Relaxed structures: Cs2SnBr3I3

Shear strain was applied to Cs2SnBr3I3 between [001] and [010]. The strain is the decrease of the right angle between them, in hundredths of a radian. Only the atoms relaxed in the strained cells.

Cs2SnBr3I3 (Fmm2), relaxed in PBEsol (Quantum ESPRESSO):
{"group": "Fmm2", "cell": {"a": 11.139, "b": 11.22, "c": 11.331}, "sites": [["Br", "4a", 0, 0, 0.7645], ["Br", "8c", 0, 0.2357, 0.9963], ["Cs", "8b", 0.25, 0.25, 0.2496], ["I", "4a", 0, 0, 0.2492], ["I", "8d", 0.2445, 0, 0.4987], ["Sn", "4a", 0, 0, 0.997]]}

Cs2SnBr3I3 (Fmm2), +1.5% shear strain between [001] and [010], relaxed in PBEsol (Quantum ESPRESSO):
{"group": "Cm", "cell": {"a": 11.22, "b": 11.14, "c": 7.913, "beta": 134.28}, "sites": [["Br", "2a", 0.2341, 0, 0.471], ["Br", "2a", 0.2376, 0, 0.0035], ["Br", "2a", 0.2699, 0.5, 0.0111], ["Cs", "4b", 0.0004, 0.2506, 0.5008], ["I", "2a", 0.2518, 0.5, 0.5016], ["I", "4b", 0.0014, 0.2556, 0.0025], ["Sn", "2a", 0.003, 0, 0.006]]}

Cs2SnBr3I3 (Fmm2), +3% shear strain between [001] and [010], relaxed in PBEsol (Quantum ESPRESSO):
{"group": "Cm", "cell": {"a": 11.221, "b": 11.14, "c": 7.854, "beta": 133.85}, "sites": [["Br", "2a", 0.2328, 0, 0.471], ["Br", "2a", 0.2357, 0, 0.9996], ["Br", "2a", 0.2719, 0.5, 0.015], ["Cs", "4b", 0.0004, 0.2512, 0.5008], ["I", "2a", 0.2528, 0.5, 0.5017], ["I", "4b", 0.0015, 0.2556, 0.0026], ["Sn", "2a", 0.0031, 0, 0.006]]}

Cs2SnBr3I3 (Fmm2), +4.5% shear strain between [001] and [010], relaxed in PBEsol (Quantum ESPRESSO):
{"group": "Cm", "cell": {"a": 11.223, "b": 11.14, "c": 7.794, "beta": 133.42}, "sites": [["Br", "2a", 0.2322, 0, 0.4711], ["Br", "2a", 0.2328, 0, 0.9937], ["Br", "2a", 0.2747, 0.5, 0.0206], ["Cs", "4b", 0.0005, 0.2508, 0.5008], ["I", "2a", 0.2528, 0.5, 0.5018], ["I", "4b", 0.0016, 0.2556, 0.0026], ["Sn", "2a", 0.0031, 0, 0.006]]}
